Computed properties of Mn3FeB3C (Pm)

This crystal was derived from Mn3FeB4 (Pm) by replacing 25% of the B by C in an ordered pattern.

We optimised the atoms and lattice with plane-wave r2SCAN, keeping the symmetry. For comparison we relaxed it with PBEsol and the machine-learned potential MACE-MPA-0.

Computing times, on virtual CPUs of a shared AMD EPYC server
Method | k-points | One run
r2SCAN | 9×13×7 | 3.7 min on 2 CPUs
PBEsol | 9×13×7 | 2.8 min on 1 CPU
r2SCAN+rVV10 | 9×13×7 | 3.4 min on 1 CPU
MACE-MPA-0 | n/a | under 1 s on 1 CPU
PBEsol+DMFT (w2dynamics) | 12×8×6 | not given
One run is the wall time to compute the 8-atom cell from scratch, at fixed geometry with those k-points, plus any analysis of its bands, orbitals and charges, which differs between methods. DMFT's k-points and times are for primitive cells, which can have fewer atoms, and one run covers its bands and all the iterations of its loop.

r2SCAN tends to overstate a metal's moments. The formation energy's elemental references include diamond-cubic C and antiferromagnetic fcc Mn. Bulk Mn3FeB3C was computed with parallel spins. At its relaxed geometry under PBEsol, one antiparallel start ends about 55 meV per magnetic atom higher, and no other order was tried. That test may not hold for r2SCAN, which finds much larger moments.

The crystal is monoclinic (Pm). Its primitive cell in JSON:
{"lattice_angstrom": [[4.1251, 0.0, 0.0344], [0.0, 2.869, 0.0], [0.0432, 0.0, 5.646]], "species": ["C", "B", "B", "B", "Mn", "Mn", "Mn", "Fe"], "fractional": [[0.5284, 0.0, 0.8597], [0.2379, 0.0, 0.3599], [0.717, 0.5, 0.7919], [0.0038, 0.5, 0.288], [0.014, 0.0, 0.9955], [0.7417, 0.0, 0.4984], [0.5032, 0.5, 0.1548], [0.2354, 0.5, 0.6441]]}

At 0 K, PBEsol finds no imaginary vibration at the zone centre.

Property | Method and value
Formation energy (eV/atom) | r2SCAN gives −0.224, PBEsol gives −0.327, MACE-MPA-0 gives −0.320
Spin moment per atom (μB) | r2SCAN gives 1.20, PBEsol gives 0.79
Volume per atom (Å³) | r2SCAN gives 8.35, PBEsol gives 7.83, MACE-MPA-0 gives 7.62
Bulk modulus (GPa) | r2SCAN gives 216, PBEsol gives 310, MACE-MPA-0 gives 231

It has no band gap in r2SCAN, and the states at the Fermi level are mainly Mn d. Dynamical mean-field theory (PBEsol+DMFT in w2dynamics; U = 6.6 eV and J = 0.82 eV on Fe d; U = 6 eV and J = 0.76 eV on Mn d) describes the paramagnet at 600 K. Such results depend on U and J. The paramagnet is a metal whose quasiparticles are damped, so its mass enhancement is rough. It has a mass enhancement of 2.8 and unscreened d moments of up to 1.5 μB.